Crystal record: Al3InSi2S2 (C2)

Al3InSi2S2 was derived from Al2SiS (I-42d) by replacing 25% of the Al by In in an ordered pattern.

Our DFT code relaxed the cell in r2SCAN, with our DFT code's soft PAW datasets, plane waves to 500 eV, Gaussian smearing of 0.02 eV. That geometry also served for G0W0@PBE (VASP). A copy was also relaxed with PBEsol (our DFT code).

Computing times, on virtual CPUs of a shared AMD EPYC server
Method | k-points | One run
r2SCAN (our DFT code) | 6×6×6 | 1.9 min on 1 CPU
PBEsol (our DFT code) | 6×6×6 | 54 s on 1 CPU
mBEEF (VASP) | 6×6×6 | not given
HSE06 (our DFT code) | 3×3×3 | 43 s on 1 CPU
DSH (our DFT code) | 3×3×3 | 61 s on 1 CPU
G0W0@PBE (VASP) | 4×4×4 | not given
QSGW (VASP) | 2×2×2 | not given
One run is the wall time to compute the 8-atom cell from scratch, at fixed geometry with those k-points, plus any analysis of its bands, orbitals and charges, which differs between methods. One run of DSH (our DFT code) leaves out the run for its permittivity.

The G0W0@PBE gap is rough, as its basis and k-mesh aren't fully converged. The formation energy's elemental references include the S8 molecule.

Property | r2SCAN | G0W0@PBE | PBEsol
Band gap (eV) | 1.53 | 1.79 | 1.15
Formation energy (eV/atom) | −0.415 | n/a | −0.299
Volume per atom (Å³) | 22.92 | n/a | 22.71
Mean static permittivity | 12.6 | n/a | 14.2
Bulk modulus (GPa) | n/a | n/a | 64

In r2SCAN the gap is indirect; the conduction edge is mainly Al p and In p. QSGW tends to overestimate gaps. The self-consistent QSGW in the program VASP gives a band gap of 2.04 eV. The cohesive energies that follow leave out zero-point motion and spin-orbit coupling. Auxiliary-field quantum Monte Carlo (AFQMC, in our DFT code with VASP) gives a cohesive energy of 4.02 ± 0.08 eV/atom at the r2SCAN geometry, while PBEsol gives 4.14, r2SCAN gives 3.96, Hartree-Fock gives 2.52 and the RPA on Hartree-Fock's orbitals gives 3.68.

At 0 K, r2SCAN finds no imaginary vibration at the zone centre. Its r2SCAN energy of mixing from Al2SiS and In2SiS in the I-42d structure is −4 meV/atom.

{"space_group": "C2 (No. 5)", "abc_angstrom": [12.762, 5.597, 5.699], "angles": [90, 115.73, 90], "sites": [["In", "2b", 0, 0.9, 0.5], ["Al", "4c", 0.2494, 0.3668, 0.7497], ["Al", "2a", 0, 0.3737, 0], ["Si", "4c", 0.1321, 0.1383, 0.362], ["S", "4c", 0.3674, 0.108, 0.1039]]}